Relaxed structures: WMo2

In WMo2, one Mo atom in 24 (next to 4 Mo and 4 W) was replaced by Mn, Nb or Pb. All runs used one cell of 36 atoms, in which the atoms and the lattice relaxed.

WMo2 (C2/m), relaxed in PBEsol:
{"group": "C2/m", "cell": {"a": 9.413, "b": 4.43, "c": 5.433, "beta": 125.14}, "sites": [["Mo", "2b", 0, 0.5, 0], ["Mo", "2d", 0, 0.5, 0.5], ["Mo", "4i", 0.1668, 0, 0.0008], ["W", "4i", 0.1664, 0, 0.5003]]}

Mn substituting for Mo (next to 4 Mo and 4 W) in WMo2 (C2/m), 1 in 24, spin-polarized, relaxed in PBEsol:
{"group": "C2/m", "cell": {"a": 9.406, "b": 13.266, "c": 9.395, "beta": 109.52}, "sites": [["Mn", "2b", 0, 0.5, 0], ["Mo", "2c", 0, 0, 0.5], ["Mo", "4g", 0, 0.167, 0], ["Mo", "4h", 0, 0.3336, 0.5], ["Mo", "4i", 0.2489, 0.5, 0.9166], ["Mo", "4i", 0.249, 0.5, 0.249], ["Mo", "4i", 0.2495, 0, 0.4163], ["Mo", "8j", 0.2484, 0.3349, 0.0829], ["Mo", "8j", 0.2494, 0.3334, 0.416], ["Mo", "8j", 0.2499, 0.3333, 0.7504], ["W", "4i", 0.0001, 0.5, 0.3315], ["W", "4i", 0.0006, 0, 0.8339], ["W", "8j", 0, 0.1665, 0.3337], ["W", "8j", 0.0005, 0.3339, 0.8348]]}

Nb substituting for Mo (next to 4 Mo and 4 W) in WMo2 (C2/m), 1 in 24, relaxed in PBEsol:
{"group": "C2/m", "cell": {"a": 9.439, "b": 13.311, "c": 9.423, "beta": 109.54}, "sites": [["Mo", "2c", 0, 0, 0.5], ["Mo", "4g", 0, 0.1667, 0], ["Mo", "4h", 0, 0.3334, 0.5], ["Mo", "4i", 0.2487, 0, 0.7487], ["Mo", "4i", 0.2492, 0, 0.0842], ["Mo", "4i", 0.2495, 0, 0.4164], ["Mo", "8j", 0.2491, 0.1669, 0.9162], ["Mo", "8j", 0.2498, 0.3334, 0.7498], ["Mo", "8j", 0.2499, 0.3332, 0.4168], ["Nb", "2b", 0, 0.5, 0], ["W", "4i", 0.0002, 0.5, 0.3343], ["W", "4i", 0.0005, 0, 0.1663], ["W", "8j", 0.0001, 0.3324, 0.1674], ["W", "8j", 0.0004, 0.1668, 0.3338]]}

Pb substituting for Mo (next to 4 Mo and 4 W) in WMo2 (C2/m), 1 in 24, relaxed in PBEsol:
{"group": "C2/m", "cell": {"a": 9.44, "b": 13.368, "c": 9.454, "beta": 109.45}, "sites": [["Mo", "2c", 0, 0, 0.5], ["Mo", "4g", 0, 0.1664, 0], ["Mo", "4h", 0, 0.3334, 0.5], ["Mo", "4i", 0.2433, 0, 0.0867], ["Mo", "4i", 0.2444, 0, 0.7428], ["Mo", "4i", 0.249, 0, 0.416], ["Mo", "8j", 0.2494, 0.1675, 0.5821], ["Mo", "8j", 0.2498, 0.3345, 0.0834], ["Mo", "8j", 0.2499, 0.1667, 0.2514], ["Pb", "2b", 0, 0.5, 0], ["W", "4i", 0.0001, 0.5, 0.335], ["W", "4i", 0.001, 0, 0.1673], ["W", "8j", 0.0005, 0.1661, 0.335], ["W", "8j", 0.0016, 0.3272, 0.8288]]}
